Computed properties of MgAu3B (Amm2)

MgAu3B was modelled from MgRh3B (Amm2) by replacing Rh by Au.

How was it computed?
The geometry is from r2SCAN (our DFT code, 500 eV cutoff) under symmetry constraints. Values from the hybrid HSE06 (our DFT code) follow a separate relaxation.

Computing times, on virtual CPUs of a shared AMD EPYC server
Method | k-points | One run
r2SCAN (our DFT code) | 12×8×8 | 85 s on 1 CPU
r2SCAN (VASP) | 12×8×8 | not given
SCAN (VASP) | 12×8×8 | not given
TM (VASP) | 12×8×8 | not given
HSE06 (our DFT code) | 10×7×7 | 70 s on 4 CPUs
HISS (our DFT code) | 10×7×7 | 64 s on 4 CPUs
One run is the wall time to compute the 5-atom cell from scratch, at fixed geometry with those k-points, plus any analysis of its bands, orbitals and charges, which differs between methods.

The cell's proportions changed by 22% as it relaxed. A machine-learned potential finds that this structure, once disturbed, distorts and gains at least 45 meV per atom. The plasma energy is the unscreened one, from the bands' slopes on the Fermi surface, which was sampled on a fine grid of its own, and not on the k-mesh. It is not the plasmon's energy, which is shifted by transitions between bands. Among metals that have been measured, Drude fits to optical data mostly come within 10% of such values for simple and noble metals. They are up to about 40% lower for transition metals and their compounds, and lower still for strongly correlated ones. The mean over directions is a root mean square. Spin-orbit coupling can matter with Au: in tests on metals with 5d elements, it lowered the plasma energy by 5% typically and 17% at most. The product ρλ of resistivity and mean free path follows from the Fermi surface alone, which was sampled on a fine grid of its own, and not on the k-mesh. It assumes one mean free path λ for all electrons, and gives neither ρ nor λ by itself. The smaller it is, the less resistivity a thin film's or wire's surfaces add. As a guide to real films it is rough: among metals that have been measured, fits to resistivity against thickness match it for some, and are larger for most, at times tenfold. The mean over directions is a harmonic one. Spin-orbit coupling can matter with Au: in tests on W and Pt, it raised ρλ by 10 to 25%. HSE06 tends to make a metal's bands too wide and its moments too large, so a GGA is often nearer to measurement.

Where are the atoms?
Orthorhombic, Amm2 (No. 38), with a = 3.536 Å, b = 5.577 Å, c = 8.400 Å
B 2a (0, 0, 0.305)
Mg 2a (0, 0, 0.981)
Au 2a (0, 0, 0.552), 4e (1/2, 0.246, 0.257)

What does the calculation predict?
Formation energy (eV/atom): r2SCAN gives 0.083, HSE06 gives 0.128
Volume per atom (Å³): r2SCAN gives 16.56, HSE06 gives 16.51
Drude plasma energy (mean over directions), in eV: r2SCAN gives 6.38
Resistivity times mean free path, ρλ (mean over directions), in 10⁻¹⁶ Ω m²: r2SCAN gives 11.87

It has no band gap in r2SCAN. It has none in HSE06 or HISS either.

What is known of its stability?
At 0 K, PBEsol in our DFT code finds a vibration that is very soft or unstable. In r2SCAN it is unstable against its elements.